Relaxed structures: TeO2

The amount of Mo in TeO2 was varied, by putting it in place of one Te atom in cells of 24 and 12 atoms. In each cell the atoms and the lattice relaxed.

Mo substituting for Te in TeO2 (P41212), 12.5% Mo, spin-polarized, relaxed in HSE06:
{"group": "C2", "cell": {"a": 15.871, "b": 7.071, "c": 6.936, "beta": 114.73}, "sites": [["Mo", "2a", 0, 0.0373, 0], ["O", "4c", 0.0248, 0.5395, 0.2264], ["O", "4c", 0.03, 0.0284, 0.7495], ["O", "4c", 0.0972, 0.695, 0.6371], ["O", "4c", 0.0989, 0.2239, 0.1341], ["O", "4c", 0.1247, 0.8527, 0.1735], ["O", "4c", 0.1717, 0.2789, 0.7095], ["O", "4c", 0.2208, 0.9285, 0.9207], ["O", "4c", 0.2251, 0.467, 0.423], ["Te", "2b", 0, 0.5267, 0.5], ["Te", "4c", 0.124, 0.4898, 0.1531], ["Te", "4c", 0.1264, 0.9908, 0.6574], ["Te", "4c", 0.2397, 0.9736, 0.2362]]}

Mo substituting for Te in TeO2 (P41212), 12.5% Mo, spin-polarized, relaxed in PBEsol:
{"group": "C2", "cell": {"a": 15.688, "b": 6.921, "c": 6.837, "beta": 114.74}, "sites": [["Mo", "2a", 0, 0.0316, 0], ["O", "4c", 0.0206, 0.5336, 0.2143], ["O", "4c", 0.0262, 0.0261, 0.7405], ["O", "4c", 0.1003, 0.6836, 0.6365], ["O", "4c", 0.1027, 0.218, 0.1309], ["O", "4c", 0.1232, 0.849, 0.1747], ["O", "4c", 0.165, 0.2881, 0.702], ["O", "4c", 0.2219, 0.9273, 0.9193], ["O", "4c", 0.2278, 0.4744, 0.4193], ["Te", "2b", 0, 0.5074, 0.5], ["Te", "4c", 0.1238, 0.4995, 0.1356], ["Te", "4c", 0.1259, 0.9927, 0.6429], ["Te", "4c", 0.2407, 0.9881, 0.2386]]}

Mo substituting for Te in TeO2 (P41212), 12.5% Mo, spin-polarized, relaxed in r2SCAN:
{"group": "C2", "cell": {"a": 15.935, "b": 6.982, "c": 6.868, "beta": 114.36}, "sites": [["Mo", "2a", 0, 0.0354, 0], ["O", "4c", 0.0239, 0.5441, 0.2221], ["O", "4c", 0.0296, 0.0264, 0.7455], ["O", "4c", 0.0975, 0.6897, 0.6378], ["O", "4c", 0.0986, 0.2228, 0.1362], ["O", "4c", 0.1269, 0.8493, 0.1795], ["O", "4c", 0.1692, 0.2828, 0.711], ["O", "4c", 0.2201, 0.9235, 0.9173], ["O", "4c", 0.2242, 0.4703, 0.421], ["Te", "2b", 0, 0.5188, 0.5], ["Te", "4c", 0.1238, 0.4956, 0.1466], ["Te", "4c", 0.1264, 0.9897, 0.6505], ["Te", "4c", 0.2406, 0.9785, 0.2359]]}

Mo substituting for Te in TeO2 (P41212), 25% Mo, spin-polarized, relaxed in HSE06:
12
Lattice="5.0491 0.1119 -0.0388 0.1119 5.0491 0.0388 -0.058 0.058 6.8869" pbc="T T T"
Mo 0.151 0.151 0
O 1.459 3.68 0.317
O 1.026 1.235 1.387
Te 2.27 2.634 1.695
O 4.186 4.579 1.851
O 1.321 3.321 3.179
Te 5.075 5.133 3.443
O 3.263 1.379 3.708
O 4.521 4.244 5.035
Te 2.576 2.328 5.192
O 1.177 1.084 5.5
O 3.622 1.517 6.57

Mo substituting for Te in TeO2 (P41212), 25% Mo, spin-polarized, relaxed in PBEsol:
12
Lattice="4.8814 0.0724 -0.0262 0.0724 4.8814 0.0262 -0.0382 0.0382 6.9053" pbc="T T T"
Mo 0.092 0.092 0
O 1.472 3.52 0.281
O 0.938 1.13 1.417
Te 2.349 2.478 1.693
O 3.953 4.368 1.821
O 1.293 3.191 3.167
Te 4.919 4.957 3.453
O 3.153 1.332 3.738
O 4.33 3.991 5.084
Te 2.44 2.388 5.213
O 1.092 0.977 5.488
O 3.482 1.51 6.625

Mo substituting for Te in TeO2 (P41212), 25% Mo, spin-polarized, relaxed in r2SCAN:
12
Lattice="4.9769 0.1161 -0.0399 0.1161 4.9769 0.0399 -0.0579 0.0579 6.9624" pbc="T T T"
Mo 0.138 0.138 0
O 1.489 3.611 0.318
O 1.018 1.194 1.404
Te 2.316 2.567 1.717
O 4.089 4.534 1.879
O 1.303 3.253 3.186
Te 5.017 5.074 3.481
O 3.195 1.361 3.776
O 4.476 4.147 5.084
Te 2.509 2.374 5.245
O 1.136 1.076 5.559
O 3.553 1.547 6.644
